Crystal record: KCoFeF6 (P321)

The starting structure is that of NaMnFeF6 (P321), with Mn replaced by Co, and Na replaced by K.

VASP relaxed the atoms and the lattice in PBE+U, with PBE PAW potentials (F, K_sv, Fe_pv, Co), a 520 eV cutoff, Gaussian smearing of 0.05 eV, U = 5.3 eV on Fe d, U = 3.32 eV on Co d and 3×3×4 k-points along the computed cell's own vectors. r2SCAN was run once at that geometry, with no U, from the same starting spins. The spins are collinear and spin–orbit coupling is left out, so no moment has an orbital part. An atom's moment is the part within a sphere round it, so the atoms' moments needn't add up to the cell's. In a test, such moments on V to Ni lay typically 0.2 to 0.4 μB from measured ordered moments. In a test, a search of spin orders like the one below ended with antiparallel spins for three in four known antiferromagnets, and with parallel ones for seven in eight ferromagnets.

Computing times, on virtual CPUs of a shared server
Method | k-points | Work | Runs | Total CPU time
PBE+U (VASP) | 3×3×4 | 1 cell of 27 atoms, relaxed | 12 | 11 h
r2SCAN (VASP) | 3×3×4 | 1 cell of 27 atoms, fixed geometry | 1 | 2.7 h
A total includes any relaxation, mostly from another method's geometry, and further runs for band edges, spin states, other properties or references, whose cells and meshes can differ.

The PBE+U formation energy is against the pure elements, each relaxed by the same method but with no U on Fe or Co. It includes the fitted corrections of Wang et al. (2021) that the Materials Project uses: −0.462 eV for each F, −2.256 eV for each Fe and −1.638 eV for each Co. In a test on known compounds, such values lay typically 0.05 eV per atom from measured enthalpies, and over 0.18 in one case of ten. It doesn't show whether the crystal is stable against other compounds.

The crystal is trigonal, P321 (No. 150), with a = 9.225 Å, c = 5.446 Å. These and the sites are of the conventional cell, and the computed one has 27 atoms.

Element | Site | Position | Spin moment in PBE+U (μB) | Spin moment in r2SCAN (μB)
F | 6g | 0.1374, 0.5205, 0.2957 | 0.06 | 0.08
F | 6g | 0.0774, 0.1933, 0.2262 | 0.06 | 0.07
F | 6g | 0.4598, 0.2162, 0.3061 | 0.05 | 0.06
K | 3e | 0, 0.6238, 0 | 0.00 | 0.00
Fe | 2d | 1/3, 2/3, 0.4948 | 4.41 | 4.26
Fe | 1a | 0, 0, 0 | 4.40 | 4.24
Co | 3f | 0, 0.2956, 1/2 | −2.78 | −2.74

Property | Method and value
Net spin moment of the 27-atom cell | PBE+U gives 6.00 μB, r2SCAN gives 6.00 μB
Formation energy | PBE+U gives −2.666 eV/atom
Volume | PBE+U gives 14.86 Å³ per atom

In PBE+U the state given has antiparallel spins that don't cancel, and a gap at the computed k-points. Its spins started with sizes of 5 μB on Fe and 4 μB on Co. The crystal was first relaxed from a start with parallel spins, and two other patterns of signs were then tried at that geometry. The lower lay 31 meV per atom of Co or Fe below the first state, so it was relaxed in its turn and is the one given. The first had parallel spins, with a net moment of 24.00 μB for this cell. An order that wasn't tried may lie lower. The relaxation kept the symmetry of the atoms and their starting spins. Any distortions of under 0.02 Å were then averaged out.